Relaxed structures: NaAlO2

In NaAlO2, one Al atom in 16 was replaced by Ga, Ge or Pb. All runs used one cell of 64 atoms, in which the atoms and the lattice relaxed.

Ga substituting for Al in NaAlO2 (R-3m), 1 in 16, relaxed in PBEsol:
{"group": "R-3m", "cell": {"a": 11.523, "c": 15.911}, "sites": [["Al", "9d", 0, 0.5, 0.5], ["Al", "18g", 0, 0.2515, 0.5], ["Al", "18h", 0.0832, 0.1664, 0.1666], ["Ga", "3b", 0, 0, 0.5], ["Na", "3a", 0, 0, 0], ["Na", "9e", 0, 0.5, 0], ["Na", "18f", 0, 0.2499, 0], ["Na", "18h", 0.0835, 0.1669, 0.6667], ["O", "6c", 0, 0, 0.2299], ["O", "18h", 0.0004, 0.5002, 0.77], ["O", "18h", 0.0833, 0.1665, 0.8966], ["O", "18h", 0.086, 0.172, 0.4356], ["O", "36i", 0.0005, 0.2499, 0.7703]]}

Ge substituting for Al in NaAlO2 (R-3m), 1 in 16, relaxed in PBEsol:
{"group": "R-3m", "cell": {"a": 11.566, "c": 15.941}, "sites": [["Al", "9d", 0, 0.5, 0.5], ["Al", "18g", 0, 0.2535, 0.5], ["Al", "18h", 0.083, 0.166, 0.1664], ["Ge", "3b", 0, 0, 0.5], ["Na", "3a", 0, 0, 0], ["Na", "9e", 0, 0.5, 0], ["Na", "18f", 0, 0.2497, 0], ["Na", "18h", 0.0837, 0.1674, 0.6669], ["O", "6c", 0, 0, 0.2298], ["O", "18h", 0.0006, 0.5003, 0.77], ["O", "18h", 0.0831, 0.1663, 0.8966], ["O", "18h", 0.0887, 0.1774, 0.4348], ["O", "36i", 0.0013, 0.2499, 0.7706]]}
